Relaxed structures: RuSe2

In RuSe2, every Se atom was replaced by S or Te. Each began in the structure of RuSe2, and the atoms and the lattice relaxed within its symmetry.

RuTe2 (Pa-3), relaxed in PBEsol (VASP):
{"group": "Pa-3", "cell": {"a": 6.376}, "sites": [["Ru", "4a", 0, 0, 0], ["Te", "8c", 0.1282, 0.6282, 0.8718]]}

RuTe2 (Pa-3), relaxed in PBE (GPAW):
{"group": "Pa-3", "cell": {"a": 6.446}, "sites": [["Ru", "4a", 0, 0, 0], ["Te", "8c", 0.1274, 0.6274, 0.8726]]}

RuS2 (Pa-3), held on the lattice of RuSe2, relaxed in PBEsol (VASP):
{"group": "Pa-3", "cell": {"a": 5.919}, "sites": [["Ru", "4a", 0, 0, 0], ["S", "8c", 0.114, 0.614, 0.886]]}

RuS2 (Pa-3), held on the lattice of RuSe2, relaxed in PBE (GPAW):
{"group": "Pa-3", "cell": {"a": 5.995}, "sites": [["Ru", "4a", 0, 0, 0], ["S", "8c", 0.1132, 0.6132, 0.8868]]}
